Computed properties of ZrPd2Al5 (I4/mmm)

The starting structure is a calculated one, made by putting other elements into a structure from the Materials Project or the Crystallography Open Database and relaxing it with the learned potential PET-OMat.

How was it computed?
We optimised the atoms and lattice with plane-wave r2SCAN in our DFT code, keeping the symmetry. For comparison we relaxed it with PBEsol (our DFT code) and the machine-learned potential MACE-MPA-0.

Computing times, on virtual CPUs of a shared AMD EPYC server
Method | k-points | One run
r2SCAN (our DFT code) | 9×9×9 | 43 s on 1 CPU
r2SCAN (VASP) | 9×9×9 | not given
PBEsol (our DFT code) | 9×9×9 | 30 s on 1 CPU
OFR2 (VASP) | 9×9×9 | not given
r2SCAN+D3(BJ)-ATM (our DFT code) | 9×9×9 | 27 s on 1 CPU
HSE06 (our DFT code) | 9×9×9 | 42 s on 8 CPUs
MACE-MPA-0 | n/a | under 1 s on 1 CPU
One run is the wall time to compute the 8-atom cell from scratch, at fixed geometry with those k-points, plus any analysis of its bands, orbitals and charges, which differs between methods.

The density of states is a broadened average over interpolated bands, and can be 20% or more from the value at the Fermi level itself.

Where are the atoms?
The crystal is tetragonal (I4/mmm). Its primitive cell in POSCAR format:
ZrPd2Al5
1.0
0 -4.0975 0
-4.0975 0 0
2.0488 -2.0488 -7.5153
Al Zr Pd
5 1 2
Direct
0.5 0.5 0
0.6391 0.8609 0.7217
0.3609 0.1391 0.2783
0.1391 0.3609 0.7217
0.8609 0.6391 0.2783
0 0 0
0.2369 0.7631 0.5263
0.7631 0.2369 0.4737

What is known of its stability?
At 0 K, PBEsol finds no imaginary vibration at the zone centre.

What does the calculation predict?
Property | r2SCAN | PBEsol | MACE-MPA-0
Formation energy (eV/atom) | −0.743 | −0.727 | −0.701
Volume per atom (Å³) | 15.77 | 15.62 | 15.91
Bulk modulus (GPa) | n/a | 129 | 135
Density of states at E_F (states/eV per atom) | 0.19 | 0.21 | n/a
Shear modulus (GPa) | n/a | 80 | 75
Debye temperature from elasticity (K) | n/a | 490 | 476
Highest phonon at Γ (cm⁻¹) | n/a | 331 | 342

It has no band gap in r2SCAN. It has none in HSE06 either. The force field EAM disagrees on the shear modulus, giving 24 GPa.